Ti4Cu2AlPt3 (Amm2)

Ti4Cu2AlPt3 was modelled from Ti2CoAl2 (Imm2; itself made from Al by substitution) by replacing Co by Cu, then replacing 75% of the Al by Pt in an ordered pattern.

How was it computed?
Structure relaxed by PBEsol in the program VASP. Relaxed separately: the machine-learned potential PET-OMat-S.

Computing times, on virtual CPUs of a shared Intel Xeon server
Method | k-points | One run
PBEsol (VASP) | 7×7×7 | 2 min on 4 CPUs
r2SCAN (VASP) | 7×7×7 | 4.4 min on 8 CPUs
PET-OMat-S | n/a | under 1 s on 1 CPU
One run is the wall time to compute the 10-atom cell from scratch, at fixed geometry with those k-points, plus any analysis of its bands, orbitals and charges, which differs between methods.

The density of states is a broadened average over interpolated bands, and can be 20% or more from the value at the Fermi level itself.

Where are the atoms?
data_Ti4Cu2AlPt3
_symmetry_space_group_name_H-M 'Amm2'
_symmetry_Int_Tables_number 38
_cell_length_a 3.914
_cell_length_b 3.909
_cell_length_c 18.821
_cell_angle_alpha 90
_cell_angle_beta 90
_cell_angle_gamma 90
loop_
_atom_site_label
_atom_site_fract_x
_atom_site_fract_y
_atom_site_fract_z
Pt1 0 0 0.0008
Pt2 0.5 0 0.5031
Al1 0 0 0.7885
Pt3 0.5 0 0.2978
Ti1 0 0 0.6038
Ti2 0.5 0 0.105
Ti3 0.5 0 0.8993
Ti4 0 0 0.3993
Cu1 0.5 0 0.7014
Cu2 0 0 0.2009

What is known of its stability?
At 0 K, PET-OMat-S finds no imaginary vibration in a supercell of 40 atoms. Its PBEsol energy of mixing from Ti2CuAl2 and Ti2CuPt2 in the I4mm structure is −47 meV/atom.

What does the calculation predict?
Property | PBEsol | PET-OMat-S
Formation energy (eV/atom) | −0.618 | −0.613
Volume per atom (Å³) | 14.40 | 14.93
Bulk modulus (GPa) | n/a | 156
Density of states within 0.4 eV of E_F (states/eV per atom) | 0.94 | n/a

It has no band gap in PBEsol, and the states at the Fermi level are mainly Ti d.